Relaxed structures: FePtNi6

Shear strain was applied to FePtNi6 between [100] and [001]. The strain is the decrease of the right angle between them, in hundredths of a radian. Only the atoms relaxed in the strained cells.

FePtNi6 (P4/mmm), +1.12% shear strain between [100] and [001], spin-polarized, relaxed in PBEsol:
{"group": "P2/m", "cell": {"a": 3.55, "b": 3.55, "c": 7.076, "beta": 90.64}, "sites": [["Fe", "1a", 0, 0, 0], ["Ni", "1e", 0.5, 0.5, 0], ["Ni", "1h", 0.5, 0.5, 0.5], ["Ni", "2m", 0.5, 0, 0.7609], ["Ni", "2n", 0.001, 0.5, 0.2391], ["Pt", "1c", 0, 0, 0.5]]}

FePtNi6 (P4/mmm), +2.25% shear strain between [100] and [001], spin-polarized, relaxed in PBEsol:
{"group": "P2/m", "cell": {"a": 3.551, "b": 3.55, "c": 7.077, "beta": 91.29}, "sites": [["Fe", "1a", 0, 0, 0], ["Ni", "1e", 0.5, 0.5, 0], ["Ni", "1h", 0.5, 0.5, 0.5], ["Ni", "2m", 0.5, 0, 0.761], ["Ni", "2n", 0.0021, 0.5, 0.2391], ["Pt", "1c", 0, 0, 0.5]]}

FePtNi6 (P4/mmm), +3.38% shear strain between [100] and [001], spin-polarized, relaxed in PBEsol:
{"group": "P2/m", "cell": {"a": 3.551, "b": 3.55, "c": 7.077, "beta": 91.94}, "sites": [["Fe", "1a", 0, 0, 0], ["Ni", "1e", 0.5, 0.5, 0], ["Ni", "1h", 0.5, 0.5, 0.5], ["Ni", "2m", 0.4999, 0, 0.7611], ["Ni", "2n", 0.0031, 0.5, 0.2391], ["Pt", "1c", 0, 0, 0.5]]}
